Relaxed structures: Li2SrNb2O7

Biaxial strain was applied to Li2SrNb2O7 in the (001) plane. Positive strain is tensile. The atoms and the rest of the lattice relaxed, so that the only stress is the imposed one.

Li2SrNb2O7 (I4/mmm), -3% biaxial strain in the (001) plane, relaxed in PBEsol (VASP):
{"group": "I4/mmm", "cell": {"a": 3.829, "c": 18.789}, "sites": [["Li", "4d", 0, 0.5, 0.25], ["Nb", "4e", 0, 0, 0.3855], ["O", "2b", 0, 0, 0.5], ["O", "4e", 0, 0, 0.2851], ["O", "8g", 0, 0.5, 0.1016], ["Sr", "2a", 0, 0, 0]]}

Li2SrNb2O7 (I4/mmm), -1.5% biaxial strain in the (001) plane, relaxed in PBEsol (VASP):
{"group": "I4/mmm", "cell": {"a": 3.888, "c": 18.378}, "sites": [["Li", "4d", 0, 0.5, 0.25], ["Nb", "4e", 0, 0, 0.3851], ["O", "2b", 0, 0, 0.5], ["O", "4e", 0, 0, 0.2829], ["O", "8g", 0, 0.5, 0.1034], ["Sr", "2a", 0, 0, 0]]}

Li2SrNb2O7 (I4/mmm), +1.5% biaxial strain in the (001) plane, relaxed in PBEsol (VASP):
{"group": "I4/mmm", "cell": {"a": 4.006, "c": 17.63}, "sites": [["Li", "4d", 0, 0.5, 0.25], ["Nb", "4e", 0, 0, 0.3833], ["O", "2b", 0, 0, 0.5], ["O", "4e", 0, 0, 0.2778], ["O", "8g", 0, 0.5, 0.1069], ["Sr", "2a", 0, 0, 0]]}

Li2SrNb2O7 (I4/mmm), +3% biaxial strain in the (001) plane, relaxed in PBEsol (VASP):
{"group": "I4/mmm", "cell": {"a": 4.066, "c": 17.312}, "sites": [["Li", "4d", 0, 0.5, 0.25], ["Nb", "4e", 0, 0, 0.3824], ["O", "2b", 0, 0, 0.5], ["O", "4e", 0, 0, 0.2753], ["O", "8g", 0, 0.5, 0.1084], ["Sr", "2a", 0, 0, 0]]}

Li2SrNb2O7 (I4/mmm), +3% biaxial strain in the (001) plane, other dimensions held, relaxed in PBEsol (VASP):
{"group": "I4/mmm", "cell": {"a": 4.066, "c": 17.989}, "sites": [["Li", "4d", 0, 0.5, 0.25], ["Nb", "4e", 0, 0, 0.3857], ["O", "2b", 0, 0, 0.5], ["O", "4e", 0, 0, 0.282], ["O", "8g", 0, 0.5, 0.1049], ["Sr", "2a", 0, 0, 0]]}
